Relaxed structures: Si6CSn2Ge3

Biaxial strain was applied to Si6CSn2Ge3 in the (001) plane. Positive strain is tensile. Indices refer to the conventional cell of the ordered crystal (C2). The atoms and the rest of the lattice relaxed, so that the only stress is the imposed one.

Si6CSn2Ge3 (C2), relaxed in BEEF-vdW (VASP):
{"group": "C2", "cell": {"a": 12.269, "b": 5.556, "c": 7.879, "beta": 107.63}, "sites": [["C", "2b", 0, 0.4203, 0.5], ["Ge", "2a", 0, 0.4159, 0], ["Ge", "4c", 0.1665, 0.92, 0.3552], ["Si", "4c", 0.0094, 0.6228, 0.2944], ["Si", "4c", 0.1421, 0.2285, 0.5615], ["Si", "4c", 0.1569, 0.1458, 0.0929], ["Sn", "4c", 0.1623, 0.9148, 0.8141]]}

Si6CSn2Ge3 (C2), relaxed in HISS (our DFT code):
{"group": "C2", "cell": {"a": 12.073, "b": 5.469, "c": 7.737, "beta": 107.68}, "sites": [["C", "2b", 0, 0.4202, 0.5], ["Ge", "2a", 0, 0.416, 0], ["Ge", "4c", 0.1664, 0.9193, 0.3547], ["Si", "4c", 0.0089, 0.6237, 0.293], ["Si", "4c", 0.1426, 0.2269, 0.5618], ["Si", "4c", 0.1573, 0.1467, 0.0929], ["Sn", "4c", 0.1624, 0.9153, 0.8146]]}

Si6CSn2Ge3 (C2), -1.6% biaxial strain in the (001) plane, relaxed in r2SCAN (our DFT code):
{"group": "C2", "cell": {"a": 11.951, "b": 5.409, "c": 7.836, "beta": 106.93}, "sites": [["C", "2b", 0, 0.421, 0.5], ["Ge", "2a", 0, 0.4193, 0], ["Ge", "4c", 0.1662, 0.9202, 0.3543], ["Si", "4c", 0.0094, 0.6226, 0.2936], ["Si", "4c", 0.1429, 0.2272, 0.5613], ["Si", "4c", 0.1564, 0.1438, 0.0925], ["Sn", "4c", 0.1628, 0.9162, 0.8142]]}

Si6CSn2Ge3 (C2), -1.6% biaxial strain in the (001) plane, relaxed in PBEsol (our DFT code):
{"group": "C2", "cell": {"a": 11.901, "b": 5.396, "c": 7.821, "beta": 106.79}, "sites": [["C", "2b", 0, 0.4208, 0.5], ["Ge", "2a", 0, 0.4241, 0], ["Ge", "4c", 0.1662, 0.92, 0.3555], ["Si", "4c", 0.0101, 0.6205, 0.2952], ["Si", "4c", 0.1425, 0.2294, 0.561], ["Si", "4c", 0.1555, 0.1428, 0.0917], ["Sn", "4c", 0.1627, 0.9148, 0.8127]]}

Si6CSn2Ge3 (C2), -1.6% biaxial strain in the (001) plane, relaxed in HISS (our DFT code):
{"group": "C2", "cell": {"a": 11.88, "b": 5.381, "c": 7.777, "beta": 106.93}, "sites": [["C", "2b", 0, 0.4208, 0.5], ["Ge", "2a", 0, 0.4189, 0], ["Ge", "4c", 0.1663, 0.9199, 0.3541], ["Si", "4c", 0.0092, 0.6226, 0.2934], ["Si", "4c", 0.1427, 0.2268, 0.5612], ["Si", "4c", 0.1569, 0.1445, 0.0923], ["Sn", "4c", 0.1626, 0.9163, 0.8141]]}

Si6CSn2Ge3 (C2), -0.8% biaxial strain in the (001) plane, relaxed in r2SCAN (our DFT code):
{"group": "C2", "cell": {"a": 12.048, "b": 5.453, "c": 7.813, "beta": 107.3}, "sites": [["C", "2b", 0, 0.4207, 0.5], ["Ge", "2a", 0, 0.4176, 0], ["Ge", "4c", 0.1663, 0.9198, 0.3547], ["Si", "4c", 0.0093, 0.6232, 0.2934], ["Si", "4c", 0.1428, 0.2273, 0.5616], ["Si", "4c", 0.1567, 0.1449, 0.0929], ["Sn", "4c", 0.1627, 0.9157, 0.8145]]}

Si6CSn2Ge3 (C2), -0.8% biaxial strain in the (001) plane, relaxed in PBEsol (our DFT code):
{"group": "C2", "cell": {"a": 11.998, "b": 5.44, "c": 7.793, "beta": 107.18}, "sites": [["C", "2b", 0, 0.4205, 0.5], ["Ge", "2a", 0, 0.4218, 0], ["Ge", "4c", 0.1663, 0.9192, 0.356], ["Si", "4c", 0.0099, 0.6213, 0.2949], ["Si", "4c", 0.1424, 0.2298, 0.5611], ["Si", "4c", 0.1559, 0.144, 0.0923], ["Sn", "4c", 0.1626, 0.9145, 0.8129]]}

Si6CSn2Ge3 (C2), -0.8% biaxial strain in the (001) plane, relaxed in HISS (our DFT code):
{"group": "C2", "cell": {"a": 11.977, "b": 5.425, "c": 7.756, "beta": 107.3}, "sites": [["C", "2b", 0, 0.4205, 0.5], ["Ge", "2a", 0, 0.4174, 0], ["Ge", "4c", 0.1663, 0.9195, 0.3544], ["Si", "4c", 0.009, 0.6231, 0.2932], ["Si", "4c", 0.1426, 0.2268, 0.5615], ["Si", "4c", 0.1571, 0.1457, 0.0927], ["Sn", "4c", 0.1625, 0.9159, 0.8144]]}

Si6CSn2Ge3 (C2), +0.8% biaxial strain in the (001) plane, relaxed in r2SCAN (our DFT code):
{"group": "C2", "cell": {"a": 12.243, "b": 5.541, "c": 7.774, "beta": 108.07}, "sites": [["C", "2b", 0, 0.4203, 0.5], ["Ge", "2a", 0, 0.4146, 0], ["Ge", "4c", 0.1663, 0.9192, 0.3553], ["Si", "4c", 0.009, 0.624, 0.2929], ["Si", "4c", 0.1427, 0.2275, 0.5622], ["Si", "4c", 0.1572, 0.147, 0.0936], ["Sn", "4c", 0.1624, 0.9147, 0.815]]}

Si6CSn2Ge3 (C2), +0.8% biaxial strain in the (001) plane, relaxed in PBEsol (our DFT code):
{"group": "C2", "cell": {"a": 12.191, "b": 5.527, "c": 7.745, "beta": 108.0}, "sites": [["C", "2b", 0, 0.4203, 0.5], ["Ge", "2a", 0, 0.4172, 0], ["Ge", "4c", 0.1663, 0.9186, 0.3567], ["Si", "4c", 0.0096, 0.6226, 0.2943], ["Si", "4c", 0.1423, 0.2304, 0.5613], ["Si", "4c", 0.1566, 0.1457, 0.0931], ["Sn", "4c", 0.1625, 0.9139, 0.813]]}

Si6CSn2Ge3 (C2), +0.8% biaxial strain in the (001) plane, relaxed in HISS (our DFT code):
{"group": "C2", "cell": {"a": 12.17, "b": 5.512, "c": 7.719, "beta": 108.06}, "sites": [["C", "2b", 0, 0.42, 0.5], ["Ge", "2a", 0, 0.4146, 0], ["Ge", "4c", 0.1664, 0.919, 0.355], ["Si", "4c", 0.0088, 0.624, 0.2928], ["Si", "4c", 0.1425, 0.2269, 0.5621], ["Si", "4c", 0.1575, 0.1478, 0.0934], ["Sn", "4c", 0.1622, 0.9149, 0.8149]]}

Si6CSn2Ge3 (C2), +1.6% biaxial strain in the (001) plane, relaxed in r2SCAN (our DFT code):
{"group": "C2", "cell": {"a": 12.34, "b": 5.585, "c": 7.757, "beta": 108.46}, "sites": [["C", "2b", 0, 0.4202, 0.5], ["Ge", "2a", 0, 0.4132, 0], ["Ge", "4c", 0.1663, 0.9193, 0.3555], ["Si", "4c", 0.0088, 0.6244, 0.2927], ["Si", "4c", 0.1427, 0.2276, 0.5626], ["Si", "4c", 0.1573, 0.1479, 0.0938], ["Sn", "4c", 0.1624, 0.9141, 0.8152]]}

Si6CSn2Ge3 (C2), +1.6% biaxial strain in the (001) plane, relaxed in PBEsol (our DFT code):
{"group": "C2", "cell": {"a": 12.288, "b": 5.571, "c": 7.724, "beta": 108.44}, "sites": [["C", "2b", 0, 0.4203, 0.5], ["Ge", "2a", 0, 0.4153, 0], ["Ge", "4c", 0.1663, 0.9184, 0.3572], ["Si", "4c", 0.0094, 0.623, 0.2941], ["Si", "4c", 0.1422, 0.2307, 0.5616], ["Si", "4c", 0.1569, 0.1465, 0.0935], ["Sn", "4c", 0.1624, 0.9135, 0.8133]]}

Si6CSn2Ge3 (C2), +1.6% biaxial strain in the (001) plane, relaxed in BEEF-vdW (VASP):
{"group": "C2", "cell": {"a": 12.465, "b": 5.645, "c": 7.844, "beta": 108.41}, "sites": [["C", "2b", 0, 0.4202, 0.5], ["Ge", "2a", 0, 0.4127, 0], ["Ge", "4c", 0.1665, 0.9196, 0.3559], ["Si", "4c", 0.009, 0.6233, 0.2938], ["Si", "4c", 0.142, 0.2289, 0.5621], ["Si", "4c", 0.1573, 0.1477, 0.0937], ["Sn", "4c", 0.1621, 0.914, 0.8147]]}

Si6CSn2Ge3 (C2), +1.6% biaxial strain in the (001) plane, relaxed in HISS (our DFT code):
{"group": "C2", "cell": {"a": 12.266, "b": 5.556, "c": 7.704, "beta": 108.44}, "sites": [["C", "2b", 0, 0.4199, 0.5], ["Ge", "2a", 0, 0.4134, 0], ["Ge", "4c", 0.1665, 0.919, 0.3552], ["Si", "4c", 0.0087, 0.6243, 0.2926], ["Si", "4c", 0.1425, 0.2268, 0.5624], ["Si", "4c", 0.1576, 0.1488, 0.0936], ["Sn", "4c", 0.1621, 0.9144, 0.8152]]}

Si6CSn2Ge3 (C2), +1.6% biaxial strain in the (001) plane, other dimensions held, relaxed in r2SCAN (our DFT code):
{"group": "C2", "cell": {"a": 12.34, "b": 5.585, "c": 7.805, "beta": 107.95}, "sites": [["C", "2b", 0, 0.4202, 0.5], ["Ge", "2a", 0, 0.4128, 0], ["Ge", "4c", 0.1664, 0.9197, 0.3549], ["Si", "4c", 0.0089, 0.6243, 0.2929], ["Si", "4c", 0.1426, 0.2273, 0.5622], ["Si", "4c", 0.1573, 0.1478, 0.0934], ["Sn", "4c", 0.1623, 0.9144, 0.815]]}

Si6CSn2Ge3 (C2), +1.6% biaxial strain in the (001) plane, other dimensions held, relaxed in PBEsol (our DFT code):
{"group": "C2", "cell": {"a": 12.288, "b": 5.571, "c": 7.779, "beta": 107.84}, "sites": [["C", "2b", 0, 0.4203, 0.5], ["Ge", "2a", 0, 0.4149, 0], ["Ge", "4c", 0.1664, 0.919, 0.3563], ["Si", "4c", 0.0095, 0.623, 0.2943], ["Si", "4c", 0.1421, 0.2302, 0.5612], ["Si", "4c", 0.1571, 0.1464, 0.0931], ["Sn", "4c", 0.1622, 0.9139, 0.813]]}

Si6CSn2Ge3 (C2), +1.6% biaxial strain in the (001) plane, other dimensions held, relaxed in HISS (our DFT code):
{"group": "C2", "cell": {"a": 12.266, "b": 5.556, "c": 7.748, "beta": 107.94}, "sites": [["C", "2b", 0, 0.4199, 0.5], ["Ge", "2a", 0, 0.413, 0], ["Ge", "4c", 0.1665, 0.9194, 0.3546], ["Si", "4c", 0.0087, 0.6243, 0.2928], ["Si", "4c", 0.1424, 0.2266, 0.5621], ["Si", "4c", 0.1577, 0.1487, 0.0932], ["Sn", "4c", 0.1621, 0.9146, 0.815]]}
